Relaxed structures: As

In a sheet of pure As, one As atom in 32 was replaced by S or Te. All runs used one cell of 32 atoms, in which the atoms and the in-plane lattice relaxed.

A sheet of As, relaxed in PBE (GPAW):
32
Lattice="-7.4302 9.2845 0 -7.4302 -9.2845 0 0 0 15.3452" pbc="T T F"
As -7.43 -7.274 6.469
As -9.288 -4.332 6.469
As -5.573 -4.332 6.469
As -11.145 -2.632 6.469
As -7.43 -2.632 6.469
As -3.715 -2.632 6.469
As -13.003 0.311 6.469
As -9.288 0.311 6.469
As -5.573 0.311 6.469
As -1.858 0.311 6.469
As -11.145 2.01 6.469
As -7.43 2.01 6.469
As -3.715 2.01 6.469
As -9.288 4.953 6.469
As -5.573 4.953 6.469
As -7.43 6.653 6.469
As -7.43 -6.653 8.876
As -9.288 -4.953 8.876
As -5.573 -4.953 8.876
As -11.145 -2.01 8.876
As -7.43 -2.01 8.876
As -3.715 -2.01 8.876
As -13.003 -0.311 8.876
As -9.288 -0.311 8.876
As -5.573 -0.311 8.876
As -1.858 -0.311 8.876
As -11.145 2.632 8.876
As -7.43 2.632 8.876
As -3.715 2.632 8.876
As -9.288 4.332 8.876
As -5.573 4.332 8.876
As -7.43 7.274 8.876

Te substituting for As in a sheet of As, 1 in 32, spin-polarized, relaxed in PBE (GPAW):
32
Lattice="-7.4484 9.1906 0 -7.4484 -9.1906 0 0 0 15.3452" pbc="T T F"
Te -13.035 0.348 6.129
As -7.588 -7.096 6.362
As -11.033 2.094 6.362
As -9.323 -4.275 6.478
As -5.586 -4.275 6.463
As -11.188 -2.596 6.519
As -7.457 -2.586 6.476
As -3.716 -2.586 6.476
As -9.282 0.283 6.466
As -5.586 0.277 6.483
As -1.891 0.283 6.466
As -7.427 1.981 6.464
As -3.746 1.981 6.464
As -9.298 4.916 6.478
As -5.586 4.9 6.502
As -7.433 6.595 6.519
As -7.438 -6.633 8.817
As -11.183 2.558 8.817
As -9.3 -4.932 8.893
As -5.586 -4.926 8.864
As -7.46 -1.985 8.896
As -3.713 -1.985 8.896
As -9.326 -0.282 8.904
As -5.586 -0.3 8.905
As -1.847 -0.282 8.904
As -7.446 2.581 8.886
As -3.727 2.581 8.886
As -9.321 4.258 8.893
As -5.586 4.28 8.923
As -11.178 -2.002 8.958
As -13.035 -0.365 9.02
As -7.443 7.189 8.958
